Cd3SnTe4 (Imma)

This crystal was derived from Pb3SnTe4 (P4/mmm) by replacing Pb by Cd, then rearranging the Sn and Cd atoms into a pattern of space group Imma.

We optimised the atoms and lattice with plane-wave r2SCAN in VASP, keeping the symmetry. For comparison we relaxed it with PBE (VASP) and the machine-learned potential PET-OMAD-S.

Computing times, on virtual CPUs of a shared server
Method | k-points | One run
r2SCAN (VASP) | 5×5×5 | not given
r2SCAN (GPAW) | 5×5×5 | 84 min on 8 CPUs
PBE (VASP) | 5×5×5 | not given
TPSS (VASP) | 5×5×5 | not given
PET-OMAD-S | n/a | under 1 s on 1 CPU
One run is the wall time to compute the 16-atom cell from scratch, at fixed geometry with those k-points, plus any analysis of its bands, orbitals and charges, which differs between methods.

The density of states is a broadened average over interpolated bands, and can be 20% or more from the value at the Fermi level itself.

The crystal is orthorhombic, Imma (No. 74), with a = 6.138 Å, b = 6.169 Å, c = 24.503 Å. Its sites are Sn 4e (0, 3/4, 0.1866); Cd 4e (0, 1/4, 0.3135), 4e (0, 1/4, 0.0638), 4e (0, 1/4, 0.5596); Te 4e (0, 3/4, 0.0608), 4e (0, 1/4, 0.4375), 4e (0, 1/4, 0.1877), 4e (0, 1/4, 0.6848).

Method | Formation energy (eV/atom) | Volume per atom (Å³) | Bulk modulus (GPa) | Density of states within 0.4 eV of E_F (states/eV per atom)
r2SCAN | −0.374 | 28.99 | n/a | 0.19
PBE | −0.292 | 29.59 | n/a | 0.25
PET-OMAD-S | −0.280 | 27.79 | 49 | n/a

It has no band gap in r2SCAN, and the states at the Fermi level are mainly Te p and Cd s.

At 0 K, PET-OMAD-S finds no imaginary vibration in a supercell of 64 atoms.